Computed properties of Y3GaInN5 (Imm2)

This crystal was derived from Sc4InN5 (Immm; itself made from ScN by substitution) by replacing 25% of the Sc by Ga in an ordered pattern, then replacing Sc by Y.

How was it computed?
We optimised the atoms and lattice with plane-wave r2SCAN, keeping the symmetry. We then ran the hybrid HSE06 on the result. For comparison we relaxed it with PBEsol.

Computing times, on virtual CPUs of a shared Intel Xeon server
Method | k-points | One run
r2SCAN | 7×7×7 | 3.8 min on 1 CPU
PBEsol | 7×7×7 | 4.1 min on 1 CPU
r2SCAN+SOC | 7×7×7 | 6.5 min on 2 CPUs
HSE06 | 4×4×4 | 4.5 min on 1 CPU
HSEsol+SOC | 4×4×4 | 8.8 min on 4 CPUs
One run is the wall time to compute the 10-atom cell from scratch, at fixed geometry with those k-points, plus any analysis of its bands, orbitals and charges, which differs between methods.

A machine-learned potential finds that this structure, once disturbed, distorts and gains at least 32 meV per atom.

What does the calculation predict?
Property | Method and value
Band gap (eV) | r2SCAN gives 1.09, HSE06 gives 1.68, PBEsol gives 0.72
Formation energy (eV/atom) | r2SCAN gives −1.092, PBEsol gives −1.000
Volume per atom (Å³) | r2SCAN gives 13.39, PBEsol gives 13.18
Harmonic-mean electron mass (m_e) | r2SCAN gives 0.169
Harmonic-mean hole mass (m_e) | r2SCAN gives 0.48
Highest TO phonon at Γ (cm⁻¹) | r2SCAN gives 624, PBEsol gives 606

In r2SCAN the gap is direct; the valence edge is mainly N p.

What is known of its stability?
At 0 K, r2SCAN finds it unstable, with imaginary vibration at the zone centre (down to 226i cm⁻¹).

Where are the atoms?
The crystal is orthorhombic, Imm2 (No. 44), with a = 3.347 Å, b = 4.807 Å, c = 16.648 Å. Its sites are N 2b (1/2, 0, 0.4988), 2b (1/2, 0, 0.2926), 2b (1/2, 0, 0.1102), 2b (0, 1/2, 0.4018), 2b (0, 1/2, 0.2001); Ga 2a (0, 0, 0.2004); Y 2a (0, 0, 0.7955), 2a (0, 0, 0.6015), 2a (0, 0, 0.3986); In 2a (0, 0, 0.0004).